Computed properties of TaW4Ru (Cmm2)

TaW4Ru was built from TaW4Mo (Cmm2; itself made from W by substitution) by replacing Mo by Ru.

How was it computed?
Our DFT code relaxed the cell in r2SCAN, with our DFT code's soft PAW datasets, plane waves to 500 eV, Gaussian smearing of 0.1 eV. A copy was also relaxed with the machine-learned potential MACE-MPA-0.

Computing times, on virtual CPUs of a shared AMD EPYC server
Method | k-points | One run
r2SCAN (our DFT code) | 14×14×3 | 65 s on 1 CPU
SCAN (GPAW) | 14×14×3 | not given
HSE06 (our DFT code) | 11×11×3 | 85 s on 4 CPUs
MACE-MPA-0 | n/a | under 1 s on 1 CPU
One run is the wall time to compute the 6-atom cell from scratch, at fixed geometry with those k-points, plus any analysis of its bands, orbitals and charges, which differs between methods.

A machine-learned potential finds that this structure, once disturbed, distorts and gains at least 12 meV per atom. The plasma energy is the unscreened one, from the bands' slopes on the Fermi surface, which was sampled on a fine grid of its own, and not on the k-mesh. It is not the plasmon's energy, which is shifted by transitions between bands. Among metals that have been measured, Drude fits to optical data mostly come within 10% of such values for simple and noble metals. They are up to about 40% lower for transition metals and their compounds, and lower still for strongly correlated ones. The mean over directions is a root mean square. Spin-orbit coupling can matter with Ta and W: in tests on metals with 5d elements, it lowered the plasma energy by 5% typically and 17% at most. The product ρλ of resistivity and mean free path follows from the Fermi surface alone, which was sampled on a fine grid of its own, and not on the k-mesh. It assumes one mean free path λ for all electrons, and gives neither ρ nor λ by itself. The smaller it is, the less resistivity a thin film's or wire's surfaces add. As a guide to real films it is rough: among metals that have been measured, fits to resistivity against thickness match it for some, and are larger for most, at times tenfold. The mean over directions is a harmonic one. Spin-orbit coupling can matter with Ta and W: in tests on W and Pt, it raised ρλ by 10 to 25%.

Where are the atoms?
The crystal is orthorhombic (Cmm2). Its primitive cell in extended XYZ format, in Å:
6
Lattice="1.5875 -2.2536 0 1.5875 2.2536 0 0 0 13.2782" pbc="T T T"
Ru 0 0 4.378
Ta 1.588 0 6.557
W 0 0 0.039
W 1.588 0 2.267
W 0 0 8.867
W 1.588 0 11.086

What does the calculation predict?
Property | Method and value
Formation energy (eV/atom) | r2SCAN gives 0.014, MACE-MPA-0 gives 0.012
Volume per atom (Å³) | r2SCAN gives 15.83, MACE-MPA-0 gives 16.05
Drude plasma energy (mean over directions), in eV | r2SCAN gives 5.05
Resistivity times mean free path, ρλ (mean over directions), in 10⁻¹⁶ Ω m² | r2SCAN gives 10.6

It has no band gap in r2SCAN, and the states at the Fermi level are mainly Ru d and W d. It has none in HSE06 either.

What is known of its stability?
At 0 K, PBEsol in our DFT code finds a vibration that is very soft or unstable.